Relaxed structures: Pb2SeTe

In Pb2SeTe, every Pb atom was replaced by Ge or Sn. Each began in the structure of Pb2SeTe, and the atoms and the lattice relaxed within its symmetry.

Pb2SeTe (Pmm2), relaxed in WC (GPAW):
{"group": "Pmm2", "cell": {"a": 4.434, "b": 6.275, "c": 4.471}, "sites": [["Pb", "1a", 0, 0, 0.9886], ["Pb", "1d", 0.5, 0.5, 0.444], ["Se", "1c", 0.5, 0, 0.4395], ["Te", "1b", 0, 0.5, 0.9349]]}

Pb2SeTe (Pmm2), relaxed in optPBE-vdW (VASP):
{"group": "Pmm2", "cell": {"a": 4.539, "b": 6.43, "c": 4.619}, "sites": [["Pb", "1a", 0, 0, 0.9994], ["Pb", "1d", 0.5, 0.5, 0.4452], ["Se", "1c", 0.5, 0, 0.432], ["Te", "1b", 0, 0.5, 0.9304]]}

Pb2SeTe (Pmm2), relaxed in SCAN (VASP):
{"group": "Pmm2", "cell": {"a": 4.462, "b": 6.331, "c": 4.569}, "sites": [["Pb", "1a", 0, 0, 0.0031], ["Pb", "1d", 0.5, 0.5, 0.4477], ["Se", "1c", 0.5, 0, 0.4279], ["Te", "1b", 0, 0.5, 0.9283]]}

Ge2SeTe (Pmm2), unstable to distortion according to a learned potential, relaxed in PBEsol (VASP):
{"group": "Pmm2", "cell": {"a": 4.031, "b": 5.76, "c": 4.175}, "sites": [["Ge", "1a", 0, 0, 0.0068], ["Ge", "1d", 0.5, 0.5, 0.4599], ["Se", "1c", 0.5, 0, 0.4187], ["Te", "1b", 0, 0.5, 0.9218]]}

Ge2SeTe (Pmm2), unstable to distortion according to a learned potential, relaxed in WC (GPAW):
{"group": "Pmm2", "cell": {"a": 4.033, "b": 5.759, "c": 4.17}, "sites": [["Ge", "1a", 0, 0, 0.0058], ["Ge", "1d", 0.5, 0.5, 0.4599], ["Se", "1c", 0.5, 0, 0.4194], ["Te", "1b", 0, 0.5, 0.922]]}

Ge2SeTe (Pmm2), unstable to distortion according to a learned potential, relaxed in optPBE-vdW (VASP):
{"group": "Pmm2", "cell": {"a": 4.095, "b": 5.927, "c": 4.438}, "sites": [["Ge", "1a", 0, 0, 0.0181], ["Ge", "1d", 0.5, 0.5, 0.4759], ["Se", "1c", 0.5, 0, 0.4044], ["Te", "1b", 0, 0.5, 0.9087]]}

Ge2SeTe (Pmm2), unstable to distortion according to a learned potential, relaxed in SCAN (VASP):
{"group": "Pmm2", "cell": {"a": 4.048, "b": 5.802, "c": 4.245}, "sites": [["Ge", "1a", 0, 0, 0.0107], ["Ge", "1d", 0.5, 0.5, 0.4649], ["Se", "1c", 0.5, 0, 0.4122], ["Te", "1b", 0, 0.5, 0.9193]]}

Sn2SeTe (Pmm2), unstable to distortion according to a learned potential, relaxed in WC (GPAW):
{"group": "Pmm2", "cell": {"a": 4.316, "b": 6.137, "c": 4.368}, "sites": [["Se", "1c", 0.5, 0, 0.4344], ["Sn", "1a", 0, 0, 0.9916], ["Sn", "1d", 0.5, 0.5, 0.4458], ["Te", "1b", 0, 0.5, 0.9353]]}

Sn2SeTe (Pmm2), unstable to distortion according to a learned potential, relaxed in optPBE-vdW (VASP):
{"group": "Pmm2", "cell": {"a": 4.417, "b": 6.303, "c": 4.573}, "sites": [["Se", "1c", 0.5, 0, 0.42], ["Sn", "1a", 0, 0, 0.007], ["Sn", "1d", 0.5, 0.5, 0.4553], ["Te", "1b", 0, 0.5, 0.9248]]}

Sn2SeTe (Pmm2), unstable to distortion according to a learned potential, relaxed in SCAN (VASP):
{"group": "Pmm2", "cell": {"a": 4.321, "b": 6.204, "c": 4.537}, "sites": [["Se", "1c", 0.5, 0, 0.414], ["Sn", "1a", 0, 0, 0.0092], ["Sn", "1d", 0.5, 0.5, 0.4606], ["Te", "1b", 0, 0.5, 0.9233]]}

Sn2SeTe (Pmm2), held on the lattice of Pb2SeTe, relaxed in r2SCAN (VASP):
{"group": "Pmm2", "cell": {"a": 4.49, "b": 6.366, "c": 4.583}, "sites": [["Se", "1c", 0.5, 0, 0.405], ["Sn", "1a", 0, 0, 0.0163], ["Sn", "1d", 0.5, 0.5, 0.4684], ["Te", "1b", 0, 0.5, 0.9174]]}

Sn2SeTe (Pmm2), held on the lattice of Pb2SeTe, relaxed in PBEsol (VASP):
{"group": "Pmm2", "cell": {"a": 4.441, "b": 6.284, "c": 4.479}, "sites": [["Se", "1c", 0.5, 0, 0.4188], ["Sn", "1a", 0, 0, 0.0078], ["Sn", "1d", 0.5, 0.5, 0.4522], ["Te", "1b", 0, 0.5, 0.9283]]}

Sn2SeTe (Pmm2), held on the lattice of Pb2SeTe, relaxed in WC (GPAW):
{"group": "Pmm2", "cell": {"a": 4.434, "b": 6.276, "c": 4.47}, "sites": [["Se", "1c", 0.5, 0, 0.42], ["Sn", "1a", 0, 0, 0.0061], ["Sn", "1d", 0.5, 0.5, 0.4524], ["Te", "1b", 0, 0.5, 0.9286]]}

Sn2SeTe (Pmm2), held on the lattice of Pb2SeTe, relaxed in optPBE-vdW (VASP):
{"group": "Pmm2", "cell": {"a": 4.539, "b": 6.431, "c": 4.618}, "sites": [["Se", "1c", 0.5, 0, 0.4109], ["Sn", "1a", 0, 0, 0.0136], ["Sn", "1d", 0.5, 0.5, 0.4635], ["Te", "1b", 0, 0.5, 0.919]]}

Sn2SeTe (Pmm2), held on the lattice of Pb2SeTe, relaxed in SCAN (VASP):
{"group": "Pmm2", "cell": {"a": 4.463, "b": 6.332, "c": 4.57}, "sites": [["Se", "1c", 0.5, 0, 0.4057], ["Sn", "1a", 0, 0, 0.0152], ["Sn", "1d", 0.5, 0.5, 0.468], ["Te", "1b", 0, 0.5, 0.9181]]}
